Computed properties of ZrWN (P3m1)

This crystal was modelled from ZrWC (P3m1; itself made from Ta2C by substitution) by replacing C by N.

The geometry is from PBE (VASP, 520 eV cutoff) under symmetry constraints. Values from the machine-learned potential SevenNet-0 follow a separate relaxation.

Computing times, on virtual CPUs of a shared server
Method | k-points | One run
PBE (VASP) | 13×13×7 | 30 s on 1 CPU
SCAN (VASP) | 13×13×7 | 2.1 min on 1 CPU
SevenNet-0 | n/a | under 1 s on 1 CPU
One run is the wall time to compute the 3-atom cell from scratch, at fixed geometry with those k-points, plus any analysis of its bands, orbitals and charges, which differs between methods.

The plasma energy is the unscreened one, from the bands' slopes on the Fermi surface, which was sampled on a fine grid of its own, and not on the k-mesh. It is not the plasmon's energy, which is shifted by transitions between bands. Among metals that have been measured, Drude fits to optical data mostly come within 10% of such values for simple and noble metals. They are up to about 40% lower for transition metals and their compounds, and lower still for strongly correlated ones. The mean over directions is a root mean square. Spin-orbit coupling can matter with W: in tests on metals with 5d elements, it lowered the plasma energy by 5% typically and 17% at most. The product ρλ of resistivity and mean free path follows from the Fermi surface alone, which was sampled on a fine grid of its own, and not on the k-mesh. It assumes one mean free path λ for all electrons, and gives neither ρ nor λ by itself. The smaller it is, the less resistivity a thin film's or wire's surfaces add. As a guide to real films it is rough: among metals that have been measured, fits to resistivity against thickness match it for some, and are larger for most, at times tenfold. The mean over directions is a harmonic one. Spin-orbit coupling can matter with W: in tests on W and Pt, it raised ρλ by 10 to 25%.

The crystal is trigonal (P3m1). Its primitive cell in POSCAR format:
ZrWN
1.0
3.1634 0 0
-1.5817 2.7396 0
0 0 4.8864
N Zr W
1 1 1
Direct
0 0 0.9873
0.3333 0.6667 0.2548
0.6667 0.3333 0.758

Property | Method and value
Formation energy (eV/atom) | PBE gives −0.634, SevenNet-0 gives −0.653
Volume per atom (Å³) | PBE gives 14.12, SevenNet-0 gives 14.07
Drude plasma energy (mean over directions), in eV | PBE gives 4.86
Resistivity times mean free path, ρλ (mean over directions), in 10⁻¹⁶ Ω m² | PBE gives 13.5

It has no band gap in PBE, and the states at the Fermi level are mainly W d and Zr d.

At 0 K, PBE finds no imaginary vibration at the zone centre.